Relaxed structures: CdHgAsF

In CdHgAsF, every As atom was replaced by P, Sb or Bi. Each began in the structure of CdHgAsF, and the atoms and the lattice relaxed within its symmetry.

CdHgAsF (P-6m2), unstable to distortion according to a learned potential, relaxed in PBE+D3 (CP2K):
{"group": "P-6m2", "cell": {"a": 4.462, "c": 5.484}, "sites": [["As", "1e", "2/3", "1/3", 0], ["Cd", "1f", "2/3", "1/3", 0.5], ["F", "1b", 0, 0, 0.5], ["Hg", "1a", 0, 0, 0]]}

CdHgPF (P-6m2), unstable to distortion according to a learned potential, relaxed in PBE+D3 (CP2K):
{"group": "P-6m2", "cell": {"a": 4.317, "c": 5.402}, "sites": [["Cd", "1f", "2/3", "1/3", 0.5], ["F", "1b", 0, 0, 0.5], ["Hg", "1a", 0, 0, 0], ["P", "1e", "2/3", "1/3", 0]]}

CdHgSbF (P-6m2), unstable to distortion according to a learned potential, relaxed in PBE+D3 (CP2K):
{"group": "P-6m2", "cell": {"a": 4.711, "c": 5.699}, "sites": [["Cd", "1f", "2/3", "1/3", 0.5], ["F", "1b", 0, 0, 0.5], ["Hg", "1a", 0, 0, 0], ["Sb", "1e", "2/3", "1/3", 0]]}

CdHgBiF (P-6m2), unstable to distortion according to a learned potential, relaxed in PBE+D3 (CP2K):
{"group": "P-6m2", "cell": {"a": 4.84, "c": 5.827}, "sites": [["Bi", "1e", "2/3", "1/3", 0], ["Cd", "1f", "2/3", "1/3", 0.5], ["F", "1b", 0, 0, 0.5], ["Hg", "1a", 0, 0, 0]]}

CdHgSbF (P-6m2), held on the lattice of CdHgAsF, relaxed in PBE+D3(BJ) (VASP):
{"group": "P-6m2", "cell": {"a": 4.449, "c": 5.431}, "sites": [["Cd", "1f", "2/3", "1/3", 0.5], ["F", "1b", 0, 0, 0.5], ["Hg", "1a", 0, 0, 0], ["Sb", "1e", "2/3", "1/3", 0]]}

CdHgSbF (P-6m2), held on the lattice of CdHgAsF, relaxed in PBE+D3 (CP2K):
{"group": "P-6m2", "cell": {"a": 4.462, "c": 5.483}, "sites": [["Cd", "1f", "2/3", "1/3", 0.5], ["F", "1b", 0, 0, 0.5], ["Hg", "1a", 0, 0, 0], ["Sb", "1e", "2/3", "1/3", 0]]}
